Relaxed structures: La2TeI2

Sheets with different numbers of (0001) layers were taken from layered La2TeI2, stacked as in the bulk. Indices refer to the conventional cell of the ordered crystal (R-3m). Each sheet stands free in vacuum, and its atoms and in-plane lattice relaxed.

La2TeI2 (R-3m), relaxed in PBE+D3(BJ) (VASP):
{"group": "R-3m", "cell": {"a": 4.456, "c": 32.58}, "sites": [["I", "6c", 0, 0, 0.2839], ["La", "6c", 0, 0, 0.1117], ["Te", "3b", 0, 0, 0.5]]}

La2TeI2 (R-3m), relaxed in vdW-DF-cx (SIESTA):
{"group": "R-3m", "cell": {"a": 4.466, "c": 32.572}, "sites": [["I", "6c", 0, 0, 0.2845], ["La", "6c", 0, 0, 0.1115], ["Te", "3b", 0, 0, 0.5]]}

A sheet of La2TeI2 (R-3m), 1 layer, relaxed in PBE+D3(BJ) (VASP):
5
Lattice="4.4504 0 0 -2.2252 3.8542 0 0 0 20.6413" pbc="T T F"
I 0 2.569 6.474
La 0 0 8.521
Te 2.225 1.285 10.321
La 0 2.569 12.12
I 0 0 14.167

A sheet of La2TeI2 (R-3m), 1 layer, relaxed in vdW-DF-cx (SIESTA):
5
Lattice="4.453 0 0 -2.2265 3.8564 0 0 0 20.6413" pbc="T T F"
I 0 2.571 6.462
La 0 0 8.516
Te 2.227 1.285 10.321
La 0 2.571 12.125
I 0 0 14.179

A sheet of La2TeI2 (R-3m), 2 layers, relaxed in PBE+D3(BJ) (VASP):
10
Lattice="4.4532 0 0 -2.2266 3.8566 0 0 0 31.5008" pbc="T T F"
I 0 2.571 6.474
La 0 0 8.519
Te 2.227 1.286 10.316
La 0 2.571 12.11
I 0 0 14.141
I 2.227 1.286 17.36
La 0 2.571 19.39
Te 0 0 21.185
La 2.227 1.286 22.982
I 0 2.571 25.027

A sheet of La2TeI2 (R-3m), 2 layers, relaxed in vdW-DF-cx (SIESTA):
10
Lattice="4.4598 0 0 -2.2299 3.8623 0 0 0 31.5008" pbc="T T F"
I 0 2.575 6.464
La 0 0 8.515
Te 2.23 1.287 10.315
La 0 2.575 12.116
I 0 0 14.16
I 2.23 1.287 17.341
La 0 2.575 19.385
Te 0 0 21.186
La 2.23 1.287 22.986
I 0 2.575 25.036
